Relaxed structures: NiAl2O4

In NiAl2O4, one Al atom in 8 was replaced by Mg or Ti. All runs used one cell of 28 atoms, in which the atoms and the lattice relaxed.

Mg substituting for Al in NiAl2O4 (Fd-3m), 1 in 8, spin-polarized, relaxed in PBEsol:
{"group": "P2/m", "cell": {"a": 5.752, "b": 5.693, "c": 8.092, "beta": 90.92}, "sites": [["Al", "1a", 0, 0, 0], ["Al", "1f", 0, 0.5, 0.5], ["Al", "1h", 0.5, 0.5, 0.5], ["Al", "4o", 0.2465, 0.2498, 0.2511], ["Mg", "1d", 0.5, 0, 0], ["Ni", "2m", 0.2525, 0, 0.6263], ["Ni", "2n", 0.2522, 0.5, 0.8771], ["O", "2m", 0.0221, 0, 0.2394], ["O", "2m", 0.4625, 0, 0.2531], ["O", "2n", 0.0223, 0.5, 0.2664], ["O", "2n", 0.4715, 0.5, 0.2654], ["O", "4o", 0.2347, 0.2334, 0.0188], ["O", "4o", 0.249, 0.2778, 0.4886]]}

Mg substituting for Al in NiAl2O4 (Fd-3m), 1 in 8, spin-polarized, relaxed in r2SCAN:
{"group": "P2/m", "cell": {"a": 5.793, "b": 5.682, "c": 8.064, "beta": 91.24}, "sites": [["Al", "1a", 0, 0, 0], ["Al", "1f", 0, 0.5, 0.5], ["Al", "1h", 0.5, 0.5, 0.5], ["Al", "4o", 0.245, 0.2501, 0.2514], ["Mg", "1d", 0.5, 0, 0], ["Ni", "2m", 0.2528, 0, 0.6295], ["Ni", "2n", 0.2541, 0.5, 0.876], ["O", "2m", 0.0245, 0, 0.241], ["O", "2m", 0.4595, 0, 0.2548], ["O", "2n", 0.0233, 0.5, 0.2663], ["O", "2n", 0.4669, 0.5, 0.2669], ["O", "4o", 0.2335, 0.2318, 0.0188], ["O", "4o", 0.2486, 0.2772, 0.4898]]}

Ti substituting for Al in NiAl2O4 (Fd-3m), 1 in 8, spin-polarized, relaxed in PBEsol:
{"group": "P2/m", "cell": {"a": 5.764, "b": 5.71, "c": 8.114, "beta": 90.78}, "sites": [["Al", "1a", 0, 0, 0], ["Al", "1f", 0, 0.5, 0.5], ["Al", "1h", 0.5, 0.5, 0.5], ["Al", "4o", 0.2449, 0.2516, 0.2539], ["Ni", "2m", 0.244, 0, 0.6249], ["Ni", "2n", 0.2566, 0.5, 0.8688], ["O", "2m", 0.0296, 0, 0.2337], ["O", "2m", 0.4687, 0, 0.2424], ["O", "2n", 0.0251, 0.5, 0.2653], ["O", "2n", 0.4665, 0.5, 0.2652], ["O", "4o", 0.2438, 0.2274, 0.0153], ["O", "4o", 0.2494, 0.2784, 0.4872], ["Ti", "1d", 0.5, 0, 0]]}

Ti substituting for Al in NiAl2O4 (Fd-3m), 1 in 8, spin-polarized, relaxed in r2SCAN:
{"group": "P2/m", "cell": {"a": 5.818, "b": 5.676, "c": 8.136, "beta": 92.04}, "sites": [["Al", "1a", 0, 0, 0], ["Al", "1f", 0, 0.5, 0.5], ["Al", "1h", 0.5, 0.5, 0.5], ["Al", "4o", 0.2438, 0.2515, 0.2541], ["Ni", "2m", 0.2414, 0, 0.6289], ["Ni", "2n", 0.2633, 0.5, 0.8679], ["O", "2m", 0.0327, 0, 0.2316], ["O", "2m", 0.466, 0, 0.2459], ["O", "2n", 0.0237, 0.5, 0.2651], ["O", "2n", 0.4612, 0.5, 0.2683], ["O", "4o", 0.2405, 0.23, 0.0163], ["O", "4o", 0.2499, 0.2773, 0.4873], ["Ti", "1d", 0.5, 0, 0]]}
